Monoclinic TaNbW2Te8 from first principles

This crystal was modelled from NbWTe4 (Pmn21; itself made from WTe2 by substitution) by replacing 50% of the Nb by Ta in an ordered pattern.

GPAW relaxed the cell in PBEsol, with GPAW's PBE PAW data sets, plane waves to 500 eV, Gaussian smearing of 0.1 eV. A copy was also relaxed with the machine-learned potential PET-OMat-S.

Computing times, on virtual CPUs of a shared server
Method | k-points | One run
PBEsol (GPAW) | 10×5×3 | 2.7 min on 6 CPUs
r2SCAN (VASP) | 10×5×3 | not given
PET-OMat-S | n/a | under 1 s on 1 CPU
One run is the wall time to compute the 12-atom cell from scratch, at fixed geometry with those k-points, plus any analysis of its bands, orbitals and charges, which differs between methods.

The density of states is a broadened average over interpolated bands, and can be 20% or more from the value at the Fermi level itself.

data_TaNbW2Te8
_symmetry_space_group_name_H-M 'Pm'
_symmetry_Int_Tables_number 6
_cell_length_a 6.451
_cell_length_b 3.493
_cell_length_c 13.32
_cell_angle_alpha 90
_cell_angle_beta 90.1
_cell_angle_gamma 90
loop_
_atom_site_label
_atom_site_fract_x
_atom_site_fract_y
_atom_site_fract_z
Ta1 0.4391 0.5 0.0008
Nb1 0.5601 0 0.5004
Te1 0.8353 0.5 0.9032
Te2 0.1637 0 0.4037
Te3 0.6666 0.5 0.3507
Te4 0.3331 0 0.85
Te5 0.8245 0 0.6631
Te6 0.1768 0.5 0.1637
Te7 0.6964 0 0.1129
Te8 0.3039 0.5 0.6125
W1 0.9188 0.5 0.5149
W2 0.0816 0 0.0147

Formation energy (eV/atom): PBEsol gives −0.274, PET-OMat-S gives −0.235
Volume per atom (Å³): PBEsol gives 25.01, PET-OMat-S gives 27.48
Density of states within 0.4 eV of E_F (states/eV per atom): PBEsol gives 0.37

It has no band gap in PBEsol, and the states at the Fermi level are mainly Te p and W d.

At 0 K, PET-OMat-S finds a vibration that is very soft or unstable.